Relaxed structures: K2TeSe3

Films of K2TeSe3 with (001) faces were cut to different thicknesses. Each has the bulk's composition, and bare surfaces. The in-plane lattice was held at the bulk's, and all atoms relaxed.

K2TeSe3 (P21/c), relaxed in HSE06:
{"group": "P2_1/c", "cell": {"a": 10.589, "b": 6.69, "c": 13.302, "beta": 104.04}, "sites": [["K", "4e", 0.0013, 0.2497, 0.1241], ["K", "4e", 0.35, 0.248, 0.9558], ["Se", "4e", 0.042, 0.7463, 0.1337], ["Se", "4e", 0.3206, 0.7462, 0.9864], ["Se", "4e", 0.3225, 0.157, 0.6984], ["Te", "4e", 0.2826, 0.7053, 0.1635]]}

The (001) surface of K2TeSe3 (P21/c), 6.3 Å film, relaxed in HSE06:
12
Lattice="10.6122 0 0 0 6.6888 0 0 0 18.2319" pbc="T T F"
Se 5.916 0.879 6.504
Te 6.302 5.206 7.082
K 9.003 1.631 7.44
Se 8.751 4.989 7.469
K 1.866 5.099 8.753
Se 1.456 1.732 8.869
Se 5.241 4.957 9.363
K 4.831 1.59 9.478
Se 8.558 1.7 10.763
K 8.306 5.058 10.791
Te 0.395 1.483 11.15
Se 0.781 5.809 11.728

The (001) surface of K2TeSe3 (P21/c), 6.3 Å film, relaxed in PBEsol:
12
Lattice="10.1184 0 0 0 6.5438 0 0 0 18.2319" pbc="T T F"
Se 5.489 0.853 6.599
Te 5.99 5.054 7.211
K 8.552 1.607 7.406
Se 8.47 4.892 7.551
K 1.736 5.038 8.586
Se 1.436 1.745 8.723
Se 4.949 4.799 9.509
K 4.65 1.506 9.646
Se 8.033 1.651 10.681
K 7.952 4.937 10.826
Te 0.395 1.49 11.021
Se 0.896 5.691 11.633

The (001) surface of K2TeSe3 (P21/c), 6.3 Å film, relaxed in r2SCAN:
12
Lattice="10.2572 0 0 0 6.6441 0 0 0 18.2319" pbc="T T F"
Se 5.618 0.871 6.569
Te 6.088 5.159 7.14
K 8.699 1.647 7.407
Se 8.562 4.98 7.522
K 1.736 5.111 8.59
Se 1.452 1.772 8.81
Se 5.02 4.872 9.422
K 4.737 1.533 9.642
Se 8.168 1.664 10.71
K 8.031 4.997 10.825
Te 0.385 1.485 11.092
Se 0.854 5.773 11.662

The (001) surface of K2TeSe3 (P21/c), 12.5 Å film, relaxed in HSE06:
24
Lattice="10.6122 0 0 0 6.6888 0 0 0 24.4904" pbc="T T F"
Se 5.804 0.989 6.474
Te 6.169 5.292 6.948
Se 8.624 5.034 7.327
K 8.892 1.666 7.36
K 1.782 5.027 8.687
Se 1.346 1.652 8.856
Se 5.108 4.971 9.214
K 4.715 1.63 9.534
K 8.127 5.04 10.632
Se 8.516 1.681 10.719
Te 0.346 1.435 11.146
Se 0.668 5.716 11.676
Se 4.071 2.372 12.815
Te 4.393 4.78 13.345
Se 6.835 5.025 13.772
K 7.224 1.695 13.858
K 0.024 4.975 14.956
Se 10.243 1.626 15.277
Se 3.393 4.996 15.634
K 2.957 1.682 15.804
K 6.46 5.011 17.13
Se 6.728 1.689 17.163
Te 9.182 1.948 17.542
Se 9.547 4.333 18.017

The (001) surface of K2TeSe3 (P21/c), 12.5 Å film, relaxed in PBEsol:
24
Lattice="10.1184 0 0 0 6.5438 0 0 0 24.4904" pbc="T T F"
Se 5.545 0.951 6.588
Te 5.989 5.131 7.147
K 8.597 1.62 7.45
Se 8.475 4.909 7.467
K 1.724 5.004 8.689
Se 1.432 1.714 8.932
Se 4.941 4.822 9.437
K 4.668 1.554 9.676
Se 8.083 1.592 10.734
K 7.922 4.884 10.722
Te 0.431 1.474 11.23
Se 0.907 5.607 11.761
Se 3.612 2.335 12.73
Te 4.088 4.746 13.261
K 6.715 1.612 13.769
Se 6.554 4.864 13.757
K 9.969 4.826 14.815
Se 9.696 1.55 15.053
Se 3.087 4.986 15.559
K 2.795 1.732 15.801
Se 6.162 1.637 17.024
K 6.04 4.892 17.04
Te 8.648 1.859 17.343
Se 9.092 4.223 17.902

The (001) surface of K2TeSe3 (P21/c), 12.5 Å film, relaxed in r2SCAN:
24
Lattice="10.2572 0 0 0 6.6441 0 0 0 24.4904" pbc="T T F"
Se 5.594 0.969 6.511
Te 6.022 5.236 7.016
K 8.667 1.669 7.364
Se 8.503 5.009 7.388
K 1.665 5.051 8.599
Se 1.389 1.708 8.882
Se 4.947 4.896 9.285
K 4.68 1.58 9.635
Se 8.152 1.634 10.69
K 7.924 4.971 10.669
Te 0.357 1.454 11.162
Se 0.777 5.689 11.687
Se 3.804 2.367 12.804
Te 4.224 4.776 13.328
K 6.914 1.649 13.822
Se 6.686 4.956 13.8
K 10.158 4.902 14.855
Se 9.891 1.574 15.206
Se 3.192 5.03 15.609
K 2.915 1.729 15.892
Se 6.335 1.687 17.103
K 6.171 4.991 17.127
Te 8.816 1.914 17.474
Se 9.244 4.291 17.979

The (001) surface of K2TeSe3 (P21/c), 18.8 Å film, relaxed in HSE06:
36
Lattice="10.6122 0 0 0 6.6888 0 0 0 30.7489" pbc="T T F"
Se 5.781 0.965 6.4
Te 6.145 5.266 6.864
K 8.865 1.641 7.29
Se 8.598 5.008 7.255
K 1.745 4.998 8.641
Se 1.312 1.623 8.8
Se 5.072 4.935 9.123
K 4.685 1.593 9.467
Se 8.472 1.666 10.646
K 8.076 5.022 10.554
Te 0.3 1.416 11.083
Se 0.602 5.697 11.625
Se 3.974 2.294 12.752
Te 4.274 4.716 13.222
Se 6.718 4.995 13.656
K 7.122 1.675 13.763
K 10.547 5.05 14.912
Se 10.129 1.716 15.253
Se 3.264 4.973 15.496
K 2.846 1.639 15.837
K 6.271 5.014 16.986
Se 6.675 1.694 17.093
Te 9.119 1.972 17.527
Se 9.42 4.395 17.997
Se 2.179 0.992 19.124
Te 2.482 5.272 19.666
Se 4.922 5.023 20.103
K 5.318 1.666 20.195
K 8.709 5.096 21.282
Se 8.321 1.754 21.626
Se 1.47 5.065 21.949
K 1.037 1.691 22.108
Se 4.796 1.681 23.494
K 4.528 5.048 23.459
Te 7.248 1.423 23.885
Se 7.612 5.724 24.348

The (001) surface of K2TeSe3 (P21/c), 18.8 Å film, relaxed in PBEsol:
36
Lattice="10.1184 0 0 0 6.5438 0 0 0 30.7489" pbc="T T F"
Se 5.525 0.926 6.601
Te 5.973 5.103 7.139
Se 8.461 4.887 7.45
K 8.581 1.597 7.453
K 1.715 4.959 8.689
Se 1.438 1.667 8.912
Se 4.931 4.778 9.429
K 4.665 1.509 9.7
Se 8.095 1.59 10.744
K 7.912 4.878 10.7
Te 0.447 1.447 11.213
Se 0.885 5.577 11.763
Se 3.623 2.262 12.765
Te 4.063 4.688 13.256
Se 6.541 4.859 13.707
K 6.739 1.612 13.785
K 9.978 4.863 14.854
Se 9.692 1.588 15.194
Se 3.078 4.956 15.555
K 2.792 1.681 15.895
Se 6.229 1.684 17.042
K 6.031 4.932 16.964
Te 8.707 1.856 17.493
Se 9.147 4.282 17.984
Se 1.767 0.967 18.986
Te 2.205 5.097 19.536
K 4.859 1.665 20.049
Se 4.675 4.954 20.005
K 8.105 5.035 21.049
Se 7.839 1.766 21.32
Se 1.214 4.876 21.837
K 0.937 1.585 22.06
Se 4.309 1.657 23.299
K 4.19 4.947 23.296
Te 6.798 1.441 23.61
Se 7.245 5.618 24.148

The (001) surface of K2TeSe3 (P21/c), 18.8 Å film, relaxed in r2SCAN:
36
Lattice="10.2572 0 0 0 6.6441 0 0 0 30.7489" pbc="T T F"
Se 5.558 0.947 6.449
Te 5.987 5.212 6.936
K 8.63 1.644 7.296
Se 8.467 4.985 7.312
K 1.623 5.02 8.547
Se 1.352 1.676 8.821
Se 4.906 4.858 9.2
K 4.64 1.543 9.583
Se 8.11 1.618 10.624
K 7.874 4.953 10.589
Te 0.314 1.433 11.098
Se 0.714 5.666 11.636
Se 3.746 2.303 12.766
Te 4.141 4.724 13.253
Se 6.614 4.938 13.695
K 6.861 1.638 13.756
K 10.105 4.959 14.83
Se 9.824 1.639 15.217
Se 3.121 5.005 15.532
K 2.841 1.685 15.919
K 6.084 5.006 16.993
Se 6.332 1.706 17.054
Te 8.804 1.92 17.496
Se 9.199 4.342 17.983
Se 1.974 0.978 19.113
Te 2.374 5.212 19.651
Se 4.836 5.026 20.125
K 5.072 1.691 20.16
K 8.305 5.101 21.166
Se 8.04 1.786 21.549
Se 1.337 4.968 21.928
K 1.066 1.624 22.202
Se 4.478 1.659 23.437
K 4.315 5 23.453
Te 6.959 1.432 23.813
Se 7.388 5.697 24.3
